Computed properties of Cs2SrPbF6 (Fm-3m)

Cs2SrPbF6 was derived from CsSrF3 (Pm-3m) by replacing 50% of the Sr by Pb in an ordered pattern.

Method
GPAW relaxed the cell in PBE, with GPAW's PBE PAW data sets, plane waves to 600 eV, Gaussian smearing of 0.02 eV. That geometry also served for the hybrid PBE0@PBE (GPAW).

Computing times, on virtual CPUs of a shared server
Method | k-points | One run
PBE (GPAW) | 5×5×5 | 1.9 min on 2 CPUs
r2SCAN+rVV10 (VASP) | 5×5×5 | not given
PBE0@PBE (GPAW) | 3×3×3 | 2.1 min on 4 CPUs
One run is the wall time to compute the 10-atom cell from scratch, at fixed geometry with those k-points, plus any analysis of its bands, orbitals and charges, which differs between methods.

A machine-learned potential finds that this structure, once disturbed, distorts and gains at least 5 meV per atom. The PBE0@PBE k-mesh misses a band edge, which was reached by a step of 0.21 eV along the PBE bands. Spin-orbit coupling is left out of the properties listed below, though the crystal holds Pb.

Structure
The crystal is cubic (Fm-3m). Its primitive cell in JSON:
{"lattice_angstrom": [[4.8648, 0.0, 4.8648], [0.0, 4.8648, 4.8648], [-4.8648, 0.0, 4.8648]], "species": ["F", "F", "F", "F", "F", "F", "Pb", "Sr", "Cs", "Cs"], "fractional": [[0.9978, 0.5, 0.0022], [0.5022, 0.5, 0.4978], [0.5022, 0.9956, 0.0022], [0.9978, 0.0044, 0.4978], [0.9978, 0.5, 0.4978], [0.5022, 0.5, 0.0022], [0.25, 0.5, 0.75], [0.75, 0.5, 0.25], [0.0, 0.0, 0.0], [0.5, 0.0, 0.5]]}

Stability
At 0 K, PBE finds it unstable, with imaginary vibration at the zone centre (down to 52i cm⁻¹).

Properties
Method | Band gap (eV) | Formation energy (eV/atom) | Volume per atom (Å³) | Bulk modulus (GPa)
PBE | 4.84 | −2.949 | 23.03 | 39
PBE0@PBE | 7.01 | n/a | n/a | n/a

In PBE the gap is indirect; the valence edge is mainly F p and Pb s.